Relaxed structures: YPtSb

Hydrostatic pressure was applied to YPtSb. The atoms and the lattice relaxed at each pressure.

YPtSb (F-43m), relaxed in rSCAN (VASP):
{"group": "F-43m", "cell": {"a": 6.585}, "sites": [["Pt", "4c", 0.25, 0.25, 0.25], ["Sb", "4a", 0, 0, 0], ["Y", "4b", 0, 0, 0.5]]}

YPtSb (F-43m), at 0.5 GPa, relaxed in PBEsol (VASP):
{"group": "F-43m", "cell": {"a": 6.519}, "sites": [["Pt", "4c", 0.25, 0.25, 0.25], ["Sb", "4a", 0, 0, 0], ["Y", "4b", 0, 0, 0.5]]}

YPtSb (F-43m), at 0.5 GPa, relaxed in LDA (Quantum ESPRESSO):
{"group": "F-43m", "cell": {"a": 6.467}, "sites": [["Pt", "4c", 0.25, 0.25, 0.25], ["Sb", "4a", 0, 0, 0], ["Y", "4b", 0, 0, 0.5]]}

YPtSb (F-43m), at 0.5 GPa, relaxed in rSCAN (VASP):
{"group": "F-43m", "cell": {"a": 6.575}, "sites": [["Pt", "4c", 0.25, 0.25, 0.25], ["Sb", "4a", 0, 0, 0], ["Y", "4b", 0, 0, 0.5]]}

YPtSb (F-43m), at 1 GPa, relaxed in PBEsol (VASP):
{"group": "F-43m", "cell": {"a": 6.51}, "sites": [["Pt", "4c", 0.25, 0.25, 0.25], ["Sb", "4a", 0, 0, 0], ["Y", "4b", 0, 0, 0.5]]}

YPtSb (F-43m), at 1 GPa, relaxed in LDA (Quantum ESPRESSO):
{"group": "F-43m", "cell": {"a": 6.459}, "sites": [["Pt", "4c", 0.25, 0.25, 0.25], ["Sb", "4a", 0, 0, 0], ["Y", "4b", 0, 0, 0.5]]}

YPtSb (F-43m), at 1 GPa, relaxed in rSCAN (VASP):
{"group": "F-43m", "cell": {"a": 6.565}, "sites": [["Pt", "4c", 0.25, 0.25, 0.25], ["Sb", "4a", 0, 0, 0], ["Y", "4b", 0, 0, 0.5]]}

YPtSb (F-43m), at 1.5 GPa, relaxed in PBEsol (VASP):
{"group": "F-43m", "cell": {"a": 6.5}, "sites": [["Pt", "4c", 0.25, 0.25, 0.25], ["Sb", "4a", 0, 0, 0], ["Y", "4b", 0, 0, 0.5]]}

YPtSb (F-43m), at 1.5 GPa, relaxed in LDA (Quantum ESPRESSO):
{"group": "F-43m", "cell": {"a": 6.45}, "sites": [["Pt", "4c", 0.25, 0.25, 0.25], ["Sb", "4a", 0, 0, 0], ["Y", "4b", 0, 0, 0.5]]}

YPtSb (F-43m), at 1.5 GPa, relaxed in rSCAN (VASP):
{"group": "F-43m", "cell": {"a": 6.555}, "sites": [["Pt", "4c", 0.25, 0.25, 0.25], ["Sb", "4a", 0, 0, 0], ["Y", "4b", 0, 0, 0.5]]}

YPtSb (F-43m), at 2 GPa, relaxed in PBEsol (VASP):
{"group": "F-43m", "cell": {"a": 6.491}, "sites": [["Pt", "4c", 0.25, 0.25, 0.25], ["Sb", "4a", 0, 0, 0], ["Y", "4b", 0, 0, 0.5]]}

YPtSb (F-43m), at 2 GPa, relaxed in LDA (Quantum ESPRESSO):
{"group": "F-43m", "cell": {"a": 6.441}, "sites": [["Pt", "4c", 0.25, 0.25, 0.25], ["Sb", "4a", 0, 0, 0], ["Y", "4b", 0, 0, 0.5]]}

YPtSb (F-43m), at 2 GPa, relaxed in rSCAN (VASP):
{"group": "F-43m", "cell": {"a": 6.546}, "sites": [["Pt", "4c", 0.25, 0.25, 0.25], ["Sb", "4a", 0, 0, 0], ["Y", "4b", 0, 0, 0.5]]}
